Relaxed structures: Zr5AlC2

One point defect at a time was put into Zr5AlC2: C vacancy; Al vacancy. The perfect cell has 32 atoms. Its lattice was held, and the atoms relaxed.

A neutral C vacancy in Zr5AlC2 (P-6m2), 32-atom cell, relaxed in r2SCAN (VASP):
{"group": "P3m1", "cell": {"a": 6.607, "c": 15.325}, "sites": [["Al", "1c", "2/3", "1/3", 0], ["Al", "3d", 0.1688, 0.3375, 0.9996], ["C", "1b", "1/3", "2/3", 0.2379], ["C", "3d", 0.3324, 0.1662, 0.7621], ["C", "3d", 0.3333, 0.1666, 0.2374], ["Zr", "1a", 0, 0, 0.1562], ["Zr", "1a", 0, 0, 0.5027], ["Zr", "1a", 0, 0, 0.8439], ["Zr", "1c", "2/3", "1/3", 0.3243], ["Zr", "1c", "2/3", "1/3", 0.6767], ["Zr", "3d", 0.0003, 0.5002, 0.156], ["Zr", "3d", 0.1613, 0.3225, 0.6734], ["Zr", "3d", 0.1669, 0.3337, 0.3242], ["Zr", "3d", 0.5002, 0.0003, 0.5004], ["Zr", "3d", 0.5051, 0.0101, 0.846]]}

A neutral C vacancy in Zr5AlC2 (P-6m2), 32-atom cell, relaxed in PBEsol (Quantum ESPRESSO):
{"group": "P3m1", "cell": {"a": 6.532, "c": 15.198}, "sites": [["Al", "1b", "1/3", "2/3", 0.9994], ["Al", "3d", 0.3317, 0.1659, 0.9995], ["C", "1a", 0, 0, 0.2391], ["C", "3d", 0.5, 0, 0.2387], ["C", "3d", 0.5003, 0.0006, 0.7606], ["Zr", "1b", "1/3", "2/3", 0.3248], ["Zr", "1b", "1/3", "2/3", 0.6754], ["Zr", "1c", "2/3", "1/3", 0.1567], ["Zr", "1c", "2/3", "1/3", 0.5033], ["Zr", "1c", "2/3", "1/3", 0.8433], ["Zr", "3d", 0.1664, 0.3328, 0.5006], ["Zr", "3d", 0.1665, 0.3329, 0.1564], ["Zr", "3d", 0.1713, 0.3425, 0.845], ["Zr", "3d", 0.333, 0.1665, 0.3249], ["Zr", "3d", 0.3427, 0.1714, 0.6732]]}

A neutral Al vacancy in Zr5AlC2 (P-6m2), 32-atom cell, relaxed in r2SCAN (VASP):
{"group": "P-6m2", "cell": {"a": 6.607, "c": 15.325}, "sites": [["Al", "3j", 0.0347, 0.5174, 0], ["C", "2i", "2/3", "1/3", 0.2338], ["C", "6n", 0.1658, 0.3317, 0.2359], ["Zr", "1d", "1/3", "2/3", 0.5], ["Zr", "2g", 0, 0, 0.3224], ["Zr", "2h", "1/3", "2/3", 0.1566], ["Zr", "3k", 0.335, 0.1675, 0.5], ["Zr", "6n", 0.3356, 0.1678, 0.154], ["Zr", "6n", 0.5002, 0.0005, 0.3227]]}

A neutral Al vacancy in Zr5AlC2 (P-6m2), 32-atom cell, relaxed in PBEsol (Quantum ESPRESSO):
{"group": "P-6m2", "cell": {"a": 6.532, "c": 15.198}, "sites": [["Al", "3j", 0.0259, 0.513, 0], ["C", "2i", "2/3", "1/3", 0.2357], ["C", "6n", 0.166, 0.332, 0.2371], ["Zr", "1d", "1/3", "2/3", 0.5], ["Zr", "2g", 0, 0, 0.3232], ["Zr", "2h", "1/3", "2/3", 0.1562], ["Zr", "3k", 0.3347, 0.1673, 0.5], ["Zr", "6n", 0.3352, 0.1676, 0.1544], ["Zr", "6n", 0.5002, 0.0005, 0.3232]]}
